Relaxed structures: U2Hf

In U2Hf, every Hf atom was replaced by Mn, Zr or Ta. Each began in the structure of U2Hf, and the atoms and the lattice relaxed within its symmetry.

U2Hf (P6/mmm), unstable to distortion according to a learned potential, relaxed in PBEsol (our DFT code):
{"group": "P6/mmm", "cell": {"a": 4.857, "c": 2.875}, "sites": [["Hf", "1a", 0, 0, 0], ["U", "2d", "1/3", "2/3", 0.5]]}

U2Hf (P6/mmm), unstable to distortion according to a learned potential, relaxed in MS1 (VASP):
{"group": "P6/mmm", "cell": {"a": 4.832, "c": 2.853}, "sites": [["Hf", "1a", 0, 0, 0], ["U", "2d", "1/3", "2/3", 0.5]]}

U2Mn (P6/mmm), spin-polarized, unstable to distortion according to a learned potential, relaxed in MS1 (VASP) (doubtful):
{"group": "P6/mmm", "cell": {"a": 4.593, "c": 2.633}, "sites": [["Mn", "1a", 0, 0, 0], ["U", "2d", "1/3", "2/3", 0.5]]}

U2Mn (P6/mmm), spin-polarized, unstable to distortion according to a learned potential, relaxed in r2SCAN (VASP) (doubtful):
{"group": "P6/mmm", "cell": {"a": 4.709, "c": 2.701}, "sites": [["Mn", "1a", 0, 0, 0], ["U", "2d", "1/3", "2/3", 0.5]]}

U2Zr (P6/mmm), unstable to distortion according to a learned potential, relaxed in PBEsol (our DFT code):
{"group": "P6/mmm", "cell": {"a": 4.868, "c": 2.881}, "sites": [["U", "2d", "1/3", "2/3", 0.5], ["Zr", "1a", 0, 0, 0]]}

U2Zr (P6/mmm), unstable to distortion according to a learned potential, relaxed in MS1 (VASP):
{"group": "P6/mmm", "cell": {"a": 4.86, "c": 2.876}, "sites": [["U", "2d", "1/3", "2/3", 0.5], ["Zr", "1a", 0, 0, 0]]}

U2Ta (P6/mmm), unstable to distortion according to a learned potential, relaxed in PBEsol (our DFT code):
{"group": "P6/mmm", "cell": {"a": 4.796, "c": 2.802}, "sites": [["Ta", "1a", 0, 0, 0], ["U", "2d", "1/3", "2/3", 0.5]]}

U2Ta (P6/mmm), unstable to distortion according to a learned potential, relaxed in MS1 (VASP):
{"group": "P6/mmm", "cell": {"a": 4.769, "c": 2.785}, "sites": [["Ta", "1a", 0, 0, 0], ["U", "2d", "1/3", "2/3", 0.5]]}
